Relaxed structures: Ca3Ti2O7

Biaxial strain was applied to Ca3Ti2O7 in the (001) plane. Positive strain is tensile. The atoms and the rest of the lattice relaxed, so that the only stress is the imposed one.

Ca3Ti2O7 (Cmc21), -0.75% biaxial strain in the (001) plane, relaxed in r2SCAN (VASP):
{"group": "Cmc2_1", "cell": {"a": 19.316, "b": 5.375, "c": 5.492}, "sites": [["Ca", "4a", 0, 0.2439, 0.9967], ["Ca", "8b", 0.1875, 0.2435, 0.079], ["O", "4a", 0, 0.3222, 0.553], ["O", "8b", 0.0839, 0.0386, 0.2469], ["O", "8b", 0.1122, 0.4604, 0.8245], ["O", "8b", 0.1977, 0.1863, 0.5164], ["Ti", "8b", 0.0996, 0.2502, 0.543]]}

Ca3Ti2O7 (Cmc21), -0.75% biaxial strain in the (001) plane, relaxed in PBEsol (Quantum ESPRESSO):
{"group": "Cmc2_1", "cell": {"a": 19.128, "b": 5.344, "c": 5.485}, "sites": [["Ca", "4a", 0, 0.2436, 0.9932], ["Ca", "8b", 0.1876, 0.2437, 0.0838], ["O", "4a", 0, 0.3264, 0.5536], ["O", "8b", 0.0832, 0.0402, 0.244], ["O", "8b", 0.1134, 0.4585, 0.8253], ["O", "8b", 0.1982, 0.181, 0.5125], ["Ti", "8b", 0.0999, 0.2495, 0.5458]]}

Ca3Ti2O7 (Cmc21), +0.75% biaxial strain in the (001) plane, relaxed in r2SCAN (VASP):
{"group": "Cmc2_1", "cell": {"a": 19.608, "b": 5.457, "c": 5.414}, "sites": [["Ca", "4a", 0, 0.2483, 0.5054], ["Ca", "8b", 0.1875, 0.2391, 0.5705], ["O", "4a", 0, 0.3172, 0.0519], ["O", "8b", 0.0851, 0.0388, 0.7466], ["O", "8b", 0.1108, 0.4608, 0.3261], ["O", "8b", 0.1972, 0.1904, 0.0211], ["Ti", "8b", 0.0993, 0.2505, 0.0417]]}

Ca3Ti2O7 (Cmc21), +0.75% biaxial strain in the (001) plane, relaxed in PBEsol (Quantum ESPRESSO):
{"group": "Cmc2_1", "cell": {"a": 19.417, "b": 5.425, "c": 5.405}, "sites": [["Ca", "4a", 0, 0.2481, 0.5021], ["Ca", "8b", 0.1876, 0.2393, 0.5756], ["O", "4a", 0, 0.3216, 0.0528], ["O", "8b", 0.0843, 0.0402, 0.7436], ["O", "8b", 0.1121, 0.4592, 0.3265], ["O", "8b", 0.1976, 0.1851, 0.017], ["Ti", "8b", 0.0997, 0.2498, 0.0444]]}

Ca3Ti2O7 (Cmc21), +1.5% biaxial strain in the (001) plane, relaxed in r2SCAN (VASP):
{"group": "Cmc2_1", "cell": {"a": 19.754, "b": 5.497, "c": 5.375}, "sites": [["Ca", "4a", 0, 0.251, 0.51], ["Ca", "8b", 0.1875, 0.2366, 0.566], ["O", "4a", 0, 0.3142, 0.0512], ["O", "8b", 0.0858, 0.0397, 0.7457], ["O", "8b", 0.1099, 0.4601, 0.3277], ["O", "8b", 0.1969, 0.1926, 0.0234], ["Ti", "8b", 0.0992, 0.2506, 0.0412]]}

Ca3Ti2O7 (Cmc21), +1.5% biaxial strain in the (001) plane, relaxed in PBEsol (Quantum ESPRESSO):
{"group": "Cmc2_1", "cell": {"a": 19.561, "b": 5.465, "c": 5.366}, "sites": [["Ca", "4a", 0, 0.2508, 0.5068], ["Ca", "8b", 0.1876, 0.237, 0.5715], ["O", "4a", 0, 0.3188, 0.0522], ["O", "8b", 0.0849, 0.0409, 0.7428], ["O", "8b", 0.1113, 0.4588, 0.3277], ["O", "8b", 0.1973, 0.1872, 0.0192], ["Ti", "8b", 0.0995, 0.2498, 0.044]]}

Ca3Ti2O7 (Cmc21), +1.5% biaxial strain in the (001) plane, other dimensions held, relaxed in r2SCAN (VASP):
{"group": "Cmc2_1", "cell": {"a": 19.754, "b": 5.497, "c": 5.454}, "sites": [["Ca", "4a", 0, 0.2492, 0.507], ["Ca", "8b", 0.1872, 0.2387, 0.5719], ["O", "4a", 0, 0.3161, 0.0511], ["O", "8b", 0.0853, 0.0383, 0.7453], ["O", "8b", 0.1107, 0.4607, 0.3247], ["O", "8b", 0.1967, 0.1902, 0.0195], ["Ti", "8b", 0.0993, 0.25, 0.0442]]}

Ca3Ti2O7 (Cmc21), +1.5% biaxial strain in the (001) plane, other dimensions held, relaxed in PBEsol (Quantum ESPRESSO):
{"group": "Cmc2_1", "cell": {"a": 19.561, "b": 5.465, "c": 5.445}, "sites": [["Ca", "4a", 0, 0.2494, 0.5039], ["Ca", "8b", 0.1873, 0.2387, 0.577], ["O", "4a", 0, 0.3202, 0.0517], ["O", "8b", 0.0846, 0.0397, 0.7417], ["O", "8b", 0.112, 0.4588, 0.3251], ["O", "8b", 0.1971, 0.1851, 0.0155], ["Ti", "8b", 0.0997, 0.2491, 0.0475]]}
